Crystal record: Y3TiCo8 (R3m)

The starting structure is a calculated one from the Alexandria database (agm005977560).

The geometry is from r2SCAN (VASP, 450 eV cutoff) under symmetry constraints. Values from PBEsol (VASP) and the machine-learned potential PET-OMat-S follow a separate relaxation.

Computing times, on virtual CPUs of a shared Intel Xeon server
Method | k-points | One run
r2SCAN (VASP) | 8×8×8 | not given
r2SCAN (GPAW) | 8×8×8 | 93 min on 8 CPUs
PBEsol (VASP) | 8×8×8 | not given
OFR2 (VASP) | 8×8×8 | not given
PET-OMat-S | n/a | under 1 s on 1 CPU
PBEsol+DMFT (w2dynamics) | 8×8×8 | not given
One run is the wall time to compute the 12-atom cell from scratch, at fixed geometry with those k-points, plus any analysis of its bands, orbitals and charges, which differs between methods. DMFT's k-points and times are for primitive cells, which can have fewer atoms, and one run covers its bands and all the iterations of its loop.

r2SCAN tends to overstate a metal's moments. The density of states is a broadened average over interpolated bands, and can be 20% or more from the value at the Fermi level itself. The spins were started parallel, and another order may lie lower. The k-mesh alone can make changes of about 3% in the density of states, so its trend here is hardly resolved. A review of the runs doubts the density of states, as the average over energy may be far from the value at the Fermi level itself, and can even change the other way.

data_Y3TiCo8
_symmetry_space_group_name_H-M 'R3m'
_symmetry_Int_Tables_number 160
_cell_length_a 5.007
_cell_length_b 5.007
_cell_length_c 24.29
_cell_angle_alpha 90
_cell_angle_beta 90
_cell_angle_gamma 120
loop_
_atom_site_label
_atom_site_fract_x
_atom_site_fract_y
_atom_site_fract_z
Ti1 0 0 0.628
Co1 0 0 0.3137
Co2 0 0 0.8136
Co3 0.3389 0.1694 0.2337
Co4 0.5024 0.0049 0.0612
Y1 0 0 0.0005
Y2 0 0 0.1275
Y3 0 0 0.5038

Formation energy (eV/atom): PBEsol gives −0.195, PET-OMat-S gives −0.179
Spin moment per atom (μB): PBEsol gives 0.47
Volume per atom (Å³): PBEsol gives 13.82, PET-OMat-S gives 14.48
Bulk modulus (GPa): PET-OMat-S gives 101
Density of states within 0.4 eV of E_F (states/eV per atom): PBEsol gives 1.28

Dynamical mean-field theory (PBEsol+DMFT in w2dynamics; U = 7.3 eV and J = 0.88 eV on Co d; U = 3.7 eV and J = 0.57 eV on Ti d) describes the paramagnet at 600 K. Such results depend on U and J. The paramagnet is a Fermi liquid. It has a mass enhancement of 1.6 and no large unscreened d moment.

At 0 K, PET-OMat-S finds no imaginary vibration in a supercell of 48 atoms.